Crystal record: Zr4AuSnC2 (P-6m2)

The starting structure is a calculated one from the Open Quantum Materials Database.

How was it computed?
r2SCAN: meta-GGA DFT, gave the structure
PBEsol: plane-wave DFT, relaxed for itself

Computing times, on virtual CPUs of a shared Intel Xeon server
Method | k-points | One run
r2SCAN | 14×14×3 | 2.4 min on 1 CPU
PBEsol | 14×14×3 | 90 s on 1 CPU
r2SCAN+D3(BJ)+SOC | 14×14×3 | 2.5 min on 2 CPUs
HSE06 | 11×11×3 | 66 s on 8 CPUs
One run is the wall time to compute the 8-atom cell from scratch, at fixed geometry with those k-points, plus any analysis of its bands, orbitals and charges, which differs between methods.

The formation energy's elemental references include diamond-cubic C. The resistivity is only the part that phonons cause in a perfect, ordered crystal, by the Boltzmann equation with harmonic phonons and no thermal expansion. In tests, half of 74 compounds measured 1.1 to 2 times r2SCAN's value, or 1.2 to 2.1 times PBEsol's, in part from their defects. A quarter measured more, carbides often several times as much, and a few about a third less than was computed. Spin-orbit coupling is left out, and can matter with Au: in tests with Ta, W, Re, Ir and Pt, leaving it out put the resistivity 4 to 36% low. The mean over directions is the inverse of the mean conductivity, and is near a polycrystal's value.

What does the calculation predict?
Property | r2SCAN | PBEsol
Formation energy (eV/atom) | −0.860 | −0.815
Volume per atom (Å³) | 17.55 | 17.06
Resistivity from phonons at 300 K (mean over directions), in μΩ cm | 57.1 | 42.5
Bulk modulus (GPa) | n/a | 149

It has no band gap in r2SCAN, and the states at the Fermi level are mainly Zr d. It has none in HSE06 either.

What is known of its stability?
At 0 K, r2SCAN finds no imaginary vibration in a supercell of 400 atoms.

Where are the atoms?
The crystal is hexagonal, P-6m2 (No. 187), with a = 3.357 Å, c = 14.385 Å. Its sites are C 2h (1/3, 2/3, 0.2445); Zr 2i (2/3, 1/3, 0.3314), 2g (0, 0, 0.1552); Sn 1b (0, 0, 1/2); Au 1e (2/3, 1/3, 0).